Relaxed structures: HfMoN2

Biaxial strain was applied to HfMoN2 in the (0001) plane. Positive strain is tensile. The atoms and the rest of the lattice relaxed, so that the only stress is the imposed one.

HfMoN2 (P-6m2), -2% biaxial strain in the (0001) plane, relaxed in PBE (VASP):
{"group": "P-6m2", "cell": {"a": 2.945, "c": 5.668}, "sites": [["Hf", "1c", "1/3", "2/3", 0], ["Mo", "1f", "2/3", "1/3", 0.5], ["N", "2g", 0, 0, 0.266]]}

HfMoN2 (P-6m2), -1% biaxial strain in the (0001) plane, relaxed in PBE (VASP):
{"group": "P-6m2", "cell": {"a": 2.975, "c": 5.612}, "sites": [["Hf", "1c", "1/3", "2/3", 0], ["Mo", "1f", "2/3", "1/3", 0.5], ["N", "2g", 0, 0, 0.264]]}

HfMoN2 (P-6m2), +1% biaxial strain in the (0001) plane, relaxed in PBE (VASP):
{"group": "P-6m2", "cell": {"a": 3.035, "c": 5.516}, "sites": [["Hf", "1c", "1/3", "2/3", 0], ["Mo", "1f", "2/3", "1/3", 0.5], ["N", "2g", 0, 0, 0.2612]]}

HfMoN2 (P-6m2), +2% biaxial strain in the (0001) plane, relaxed in PBE (VASP):
{"group": "P-6m2", "cell": {"a": 3.065, "c": 5.474}, "sites": [["Hf", "1c", "1/3", "2/3", 0], ["Mo", "1f", "2/3", "1/3", 0.5], ["N", "2g", 0, 0, 0.26]]}

HfMoN2 (P-6m2), +2% biaxial strain in the (0001) plane, other dimensions held, relaxed in PBE (VASP):
{"group": "P-6m2", "cell": {"a": 3.065, "c": 5.562}, "sites": [["Hf", "1c", "1/3", "2/3", 0], ["Mo", "1f", "2/3", "1/3", 0.5], ["N", "2g", 0, 0, 0.2611]]}
